Relaxed structures: CdS

Films of CdS with (10-10) faces were cut to different thicknesses. Each has the bulk's composition, and bare surfaces. The in-plane lattice was held at the bulk's, and all atoms relaxed.

The (10-10) surface of CdS (P63mc), 7.1 Å film, relaxed in PBEsol:
8
Lattice="4.1239 0 0 0 6.7098 0 0 0 17.7557" pbc="T T F"
S 2.062 4.232 6.25
Cd 2.062 6.465 7.154
Cd 0 3.505 7.435
S 0 0.962 7.832
S 0 4.317 9.924
Cd 0 0.15 10.321
Cd 2.062 3.11 10.601
S 2.062 0.877 11.506
